Relaxed structures: Zr2WMoS8

In Zr2WMoS8, one S atom in 16 (next to 2 Mo and 1 Zr) was replaced by P or Se. All runs used one cell of 24 atoms, in which the atoms and the lattice relaxed.

Zr2WMoS8 (Pmm2), relaxed in rVV10:
{"group": "Pmm2", "cell": {"a": 3.374, "b": 12.233, "c": 5.973}, "sites": [["Mo", "1c", 0.5, 0, 0.8369], ["S", "2g", 0, 0.1261, 0.6851], ["S", "2g", 0, 0.374, 0.315], ["S", "2h", 0.5, 0.1312, 0.1539], ["S", "2h", 0.5, 0.3683, 0.847], ["W", "1d", 0.5, 0.5, 0.1598], ["Zr", "1a", 0, 0, 0.3278], ["Zr", "1b", 0, 0.5, 0.6737]]}

Zr2WMoS8 (Pmm2), relaxed in HSE06+D3(BJ):
{"group": "Pmm2", "cell": {"a": 3.272, "b": 11.819, "c": 5.824}, "sites": [["Mo", "1c", 0.5, 0, 0.8351], ["S", "2g", 0, 0.1283, 0.6865], ["S", "2g", 0, 0.3729, 0.3171], ["S", "2h", 0.5, 0.1335, 0.1518], ["S", "2h", 0.5, 0.3637, 0.8469], ["W", "1d", 0.5, 0.5, 0.1509], ["Zr", "1a", 0, 0, 0.3285], ["Zr", "1b", 0, 0.5, 0.6809]]}

P substituting for S (next to 2 Mo and 1 Zr) in Zr2WMoS8 (Pmm2), 1 in 16, relaxed in r2SCAN+D3(BJ):
24
Lattice="-6.781 0 0 3.3905 -0.0076 5.9492 0 12.1357 -0.0125" pbc="T T T"
Mo -4.89 0.001 0.818
Mo -1.891 0.001 0.818
S -5.088 4.476 0.957
S -1.693 4.476 0.957
S -5.086 7.659 0.958
S -1.695 7.659 0.958
P 0 1.061 1.801
S -3.391 1.559 1.829
S -3.391 10.586 1.847
S 0 10.954 1.839
Zr -3.391 6.067 1.949
Zr 0 6.069 1.953
Zr -3.391 0.014 3.947
Zr 0 0.012 4.139
S -3.391 4.573 4.123
S 0 4.567 4.111
S -3.391 7.555 4.129
S 0 7.563 4.117
S -1.709 1.624 4.981
S 1.709 1.624 4.981
S -1.716 10.521 4.955
S 1.716 10.521 4.955
W -1.685 6.062 5.071
W 1.685 6.062 5.071

P substituting for S (next to 2 Mo and 1 Zr) in Zr2WMoS8 (Pmm2), 1 in 16, relaxed in rVV10:
24
Lattice="-6.8075 0 0 3.4037 -0.0659 5.9822 0 12.1296 -0.1314" pbc="T T T"
S -5.111 4.434 0.849
S -1.697 4.434 0.849
S -5.103 7.643 0.865
S -1.704 7.643 0.865
Mo -5.02 0.067 0.962
Mo -1.787 0.067 0.962
P 0 1.415 1.798
S -3.404 10.6 1.786
S 0 10.652 1.751
S -3.404 1.585 1.907
Zr -3.404 6.03 1.884
Zr 0 6.042 1.888
Zr 0 12.02 3.941
Zr -3.404 -0.02 4.025
S -3.404 4.468 4.022
S 0 4.462 4.015
S 0 7.536 4.049
S -3.404 7.524 4.052
S -1.675 1.565 5.023
S 1.675 1.565 5.023
W -1.692 5.982 4.962
W 1.692 5.982 4.962
S -1.728 10.47 4.95
S 1.728 10.47 4.95

P substituting for S (next to 2 Mo and 1 Zr) in Zr2WMoS8 (Pmm2), 1 in 16, relaxed in HSE06+D3(BJ):
24
Lattice="-6.6632 0 0 3.3316 -0.0002 5.8708 0 11.7133 0.0024" pbc="T T T"
Mo -4.817 0.001 0.809
Mo -1.846 0.001 0.809
S -5.001 4.257 0.956
S -1.662 4.257 0.956
S -4.999 7.451 0.953
S -1.664 7.451 0.953
P 0 1.101 1.774
S -3.332 1.548 1.799
S -3.332 10.175 1.837
S 0 10.535 1.83
Zr -3.332 5.856 1.922
Zr 0 5.858 1.926
Zr -3.332 0.013 3.909
Zr 0 0.024 4.073
S -3.332 4.37 4.066
S 0 4.367 4.061
S -3.332 7.342 4.07
S 0 7.346 4.064
S -1.678 1.624 4.921
S 1.678 1.624 4.921
S -1.676 10.111 4.911
S 1.676 10.111 4.911
W -1.663 5.854 5.022
W 1.663 5.854 5.022

Se substituting for S (next to 2 Mo and 1 Zr) in Zr2WMoS8 (Pmm2), 1 in 16, relaxed in r2SCAN+D3(BJ):
24
Lattice="-6.6792 0 0 3.3396 -0.019 5.909 0 12.2927 -0.0379" pbc="T T T"
S -5.009 4.551 0.869
S -1.67 4.551 0.869
S -5.01 7.761 0.879
S -1.669 7.761 0.879
Mo -4.945 12.272 0.931
Mo -1.735 12.272 0.931
S 0 10.793 1.806
S -3.34 1.51 1.885
Se 0 1.629 1.865
Zr -3.34 6.152 1.864
Zr 0 6.155 1.861
S -3.34 10.732 1.851
Zr -3.34 12.257 3.943
S -3.34 4.633 4.005
S 0 4.642 4.017
S 0 7.647 4.025
S -3.34 7.653 4.014
Zr 0 12.219 3.97
S -1.657 1.54 5.007
S 1.657 1.54 5.007
W -1.681 6.142 4.969
W 1.681 6.142 4.969
S -1.678 10.658 4.981
S 1.678 10.658 4.981

Se substituting for S (next to 2 Mo and 1 Zr) in Zr2WMoS8 (Pmm2), 1 in 16, relaxed in rVV10:
24
Lattice="-6.765 0 0 3.3825 -0.0187 5.985 0 12.2903 -0.0379" pbc="T T T"
S -5.073 4.547 0.887
S -1.692 4.547 0.887
S -5.073 7.762 0.896
S -1.692 7.762 0.896
Mo -5.024 12.268 0.93
Mo -1.741 12.268 0.93
S 0 10.769 1.837
S -3.382 1.526 1.898
Se 0 1.666 1.893
Zr -3.382 6.149 1.932
Zr 0 6.157 1.929
S -3.382 10.713 1.868
Zr 0 12.213 4.018
Zr -3.382 12.257 3.991
S -3.382 4.597 4.07
S 0 4.606 4.077
S -3.382 7.683 4.079
S 0 7.679 4.086
W -1.699 6.14 5.003
W 1.699 6.14 5.003
S -1.702 10.632 5.032
S 1.702 10.632 5.032
S -1.679 1.562 5.058
S 1.679 1.562 5.058

Se substituting for S (next to 2 Mo and 1 Zr) in Zr2WMoS8 (Pmm2), 1 in 16, relaxed in HSE06+D3(BJ):
24
Lattice="-6.5685 0 0 3.2842 -0.0177 5.8267 0 11.8742 -0.036" pbc="T T T"
S -4.926 4.337 0.861
S -1.643 4.337 0.861
S -4.927 7.554 0.871
S -1.642 7.554 0.871
Mo -4.85 11.857 0.932
Mo -1.718 11.857 0.932
Se 0 1.617 1.826
Zr -3.284 5.94 1.831
Zr 0 5.946 1.829
S -3.284 10.319 1.826
S 0 10.378 1.766
S -3.284 1.513 1.858
S -3.284 4.431 3.947
Zr -3.284 11.846 3.879
Zr 0 11.797 3.903
S 0 4.435 3.952
S -3.284 7.434 3.954
S 0 7.434 3.959
S -1.622 1.536 4.941
S 1.622 1.536 4.941
W -1.646 5.932 4.918
W 1.646 5.932 4.918
S -1.65 10.252 4.92
S 1.65 10.252 4.92
